Trigonal RbCrVCl6 from first principles

This crystal was derived from RbCrVCl6 (P312) by rearranging the V and Cr atoms into a pattern of space group P-31c.

The geometry is from r2SCAN (VASP, 500 eV cutoff) under symmetry constraints. Single-point runs followed with the hybrid HSE06 (Quantum ESPRESSO). Values from PBEsol (VASP) and the machine-learned potential PET-OMat-S follow a separate relaxation.

Computing times, on virtual CPUs of a shared Intel Xeon server
Method | k-points | One run
r2SCAN (VASP) | 4×4×2 | not given
r2SCAN (GPAW) | 4×4×2 | 29 min on 8 CPUs
PBEsol (VASP) | 4×4×2 | not given
v2-sregTM (VASP) | 4×4×2 | not given
M05-2X (VASP) | 2×2×1 | not given
HSE06 (Quantum ESPRESSO) | 2×2×1 | not given
PET-OMat-S | n/a | under 1 s on 1 CPU
PBEsol+DMFT (w2dynamics) | 6×6×2 | not given
One run is the wall time to compute the 18-atom cell from scratch, at fixed geometry with those k-points, plus any analysis of its bands, orbitals and charges, which differs between methods. DMFT's k-points and times are for primitive cells, which can have fewer atoms, and one run covers its bands and all the iterations of its loop.

Bulk RbCrVCl6 (P-31c order) was computed with parallel spins. At its relaxed geometry under PBEsol, one antiparallel start ends about 80 meV per magnetic atom higher, and no other order was tried.

Property | r2SCAN | HSE06 | PBEsol | PET-OMat-S
Band gap (eV) | 0.63 | 1.68 | 0.41 | n/a
Formation energy (eV/atom) | −1.750 | n/a | −1.389 | −1.552
Spin moment per atom (μB) | 0.67 | 0.67 | 0.67 | n/a
Volume per atom (Å³) | 28.08 | n/a | 27.13 | 28.75
Bulk modulus (GPa) | n/a | n/a | n/a | 19

In r2SCAN the valence edge is mainly V d; the conduction edge is mainly Cr d. M05-2X typically makes a semiconductor's gap 2.1 eV too wide. The hybrid M05-2X in the program VASP disagrees on the band gap, giving 5.53 eV. Dynamical mean-field theory (PBEsol+DMFT in w2dynamics; U = 5.7 eV and J = 0.7 eV on Cr d; U = 5.8 eV and J = 0.64 eV on V d; a static U of 4 eV on Cl p) describes the paramagnet at 600 K. Such results depend on U and J, and a gap is typically 0.6 eV off. The paramagnet is an insulator, whose states are 83% V and Cr d just below the gap and 74% just above. It has a gap of about 2.5 eV and unscreened d moments of up to 3.0 μB.

At 0 K, PET-OMat-S finds no imaginary vibration in a supercell of 72 atoms.

The crystal is trigonal, P-31c (No. 163), with a = 6.271 Å, c = 14.841 Å. Its sites are Cl 12i (0.0104, 0.3683, 0.1586); V 2d (2/3, 1/3, 1/4); Cr 2c (1/3, 2/3, 1/4); Rb 2b (0, 0, 0). Rb has 6 Cl at 3.28 Å; V has 6 Cl at 2.46 Å; Cr has 6 Cl at 2.38 Å.